Ni2CuSn (Pm-3m)

Ni2CuSn was built from Ni2CuSn (Fm-3m) by rearranging the Cu and Sn atoms into a pattern of space group Pm-3m.

How was it computed?
Structure relaxed by PBE in the program VASP. Relaxed separately: the machine-learned potential PET-OMat-S.

Computing times, on virtual CPUs of a shared server
Method | k-points | One run
PBE (VASP) | 5×5×5 | 2.3 min on 2 CPUs
r2SCAN (VASP) | 5×5×5 | 4.7 min on 4 CPUs
PET-OMat-S | n/a | under 1 s on 1 CPU
One run is the wall time to compute the 16-atom cell from scratch, at fixed geometry with those k-points, plus any analysis of its bands, orbitals and charges, which differs between methods.

The density of states is a broadened average over interpolated bands, and can be 20% or more from the value at the Fermi level itself. The properties listed below are for a state with no moment on Ni.

Where are the atoms?
data_Ni2CuSn
_symmetry_space_group_name_H-M 'Pm-3m'
_symmetry_Int_Tables_number 221
_cell_length_a 6.01
_cell_length_b 6.01
_cell_length_c 6.01
_cell_angle_alpha 90
_cell_angle_beta 90
_cell_angle_gamma 90
loop_
_atom_site_label
_atom_site_fract_x
_atom_site_fract_y
_atom_site_fract_z
Ni1 0.2404 0.2404 0.2404
Cu1 0 0 0.5
Sn1 0.5 0.5 0.5
Sn2 0 0.5 0.5
Cu2 0 0 0

What does the calculation predict?
Method | Formation energy (eV/atom) | Volume per atom (Å³) | Bulk modulus (GPa) | Density of states within 0.4 eV of E_F (states/eV per atom)
PBE | −0.030 | 13.57 | n/a | 0.61
PET-OMat-S | −0.033 | 13.43 | 142 | n/a

It has no band gap in PBE, and the states at the Fermi level are mainly Ni d.

What is known of its stability?
At 0 K, PET-OMat-S finds no imaginary vibration at the zone centre. In PBE another ordering, of space group Fm-3m, lies 107 meV/atom lower.